Relaxed structures: TaTeSe

A uniaxial stress strained a sheet of TaTeSe in its plane, at right angles to a shortest lattice vector. Positive strain is tensile. The atoms and the rest of the lattice relaxed, so that the only stress is the imposed one.

A sheet of TaTeSe, relaxed in r2SCAN+rVV10 (VASP):
6
Lattice="6.1694 0 0 0 3.5691 0 0 0 16.8203" pbc="T T F"
Te 2.186 0 6.501
Se 5.271 1.785 6.838
Ta 4.248 0 8.409
Ta 1.164 1.785 8.412
Se 2.186 0 9.983
Te 5.271 1.785 10.319

A sheet of TaTeSe, +0.8% uniaxial strain in its plane, at right angles to a shortest lattice vector, relaxed in r2SCAN (VASP):
6
Lattice="6.2431 0 0 0 3.5746 0 0 0 16.8203" pbc="T T F"
Te 2.213 0 6.508
Se 5.336 1.787 6.846
Ta 4.296 0 8.41
Ta 1.174 1.787 8.41
Se 2.214 0 9.975
Te 5.335 1.787 10.312

A sheet of TaTeSe, +0.8% uniaxial strain in its plane, at right angles to a shortest lattice vector, relaxed in PBEsol (GPAW):
6
Lattice="6.1594 0 0 0 3.4644 0 0 0 16.8203" pbc="T T F"
Te 2.197 0 6.487
Se 5.263 1.732 6.818
Ta 4.226 0 8.4
Ta 1.147 1.732 8.42
Se 2.183 0 10.002
Te 5.277 1.732 10.333

A sheet of TaTeSe, +1.6% uniaxial strain in its plane, at right angles to a shortest lattice vector, relaxed in r2SCAN (VASP):
6
Lattice="6.2927 0 0 0 3.5662 0 0 0 16.8203" pbc="T T F"
Te 2.232 0 6.512
Se 5.38 1.783 6.848
Ta 4.327 0 8.41
Ta 1.18 1.783 8.41
Se 2.234 0 9.972
Te 5.378 1.783 10.308

A sheet of TaTeSe, +1.6% uniaxial strain in its plane, at right angles to a shortest lattice vector, relaxed in PBEsol (GPAW):
6
Lattice="6.2083 0 0 0 3.4566 0 0 0 16.8203" pbc="T T F"
Te 2.216 0 6.491
Se 5.306 1.728 6.821
Ta 4.256 0 8.4
Ta 1.152 1.728 8.421
Se 2.202 0 9.999
Te 5.32 1.728 10.33

A sheet of TaTeSe, +2.4% uniaxial strain in its plane, at right angles to a shortest lattice vector, relaxed in r2SCAN (VASP):
6
Lattice="6.3422 0 0 0 3.5587 0 0 0 16.8203" pbc="T T F"
Te 2.251 0 6.516
Se 5.425 1.779 6.851
Ta 4.357 0 8.411
Ta 1.186 1.779 8.41
Se 2.254 0 9.969
Te 5.422 1.779 10.305

A sheet of TaTeSe, +2.4% uniaxial strain in its plane, at right angles to a shortest lattice vector, relaxed in PBEsol (GPAW):
6
Lattice="6.2572 0 0 0 3.4496 0 0 0 16.8203" pbc="T T F"
Te 2.235 0 6.494
Se 5.35 1.725 6.825
Ta 4.287 0 8.399
Ta 1.158 1.725 8.421
Se 2.221 0 9.996
Te 5.364 1.725 10.326

A sheet of TaTeSe, +2.4% uniaxial strain in its plane, at right angles to a shortest lattice vector, relaxed in r2SCAN+rVV10 (VASP):
6
Lattice="6.3177 0 0 0 3.5437 0 0 0 16.8203" pbc="T T F"
Te 2.242 0 6.513
Se 5.404 1.772 6.845
Ta 4.341 0 8.408
Ta 1.182 1.772 8.412
Se 2.245 0 9.975
Te 5.401 1.772 10.308

A sheet of TaTeSe, +2.4% uniaxial strain in its plane, at right angles to a shortest lattice vector, other dimensions held, relaxed in r2SCAN (VASP):
6
Lattice="6.3422 0 0 0 3.5841 0 0 0 16.8203" pbc="T T F"
Te 2.249 0 6.519
Se 5.424 1.792 6.856
Ta 4.36 0 8.41
Ta 1.189 1.792 8.41
Se 2.253 0 9.964
Te 5.42 1.792 10.301

A sheet of TaTeSe, +2.4% uniaxial strain in its plane, at right angles to a shortest lattice vector, other dimensions held, relaxed in PBEsol (GPAW):
6
Lattice="6.2572 0 0 0 3.4734 0 0 0 16.8203" pbc="T T F"
Te 2.233 0 6.499
Se 5.349 1.737 6.829
Ta 4.29 0 8.4
Ta 1.161 1.737 8.42
Se 2.221 0 9.991
Te 5.361 1.737 10.321
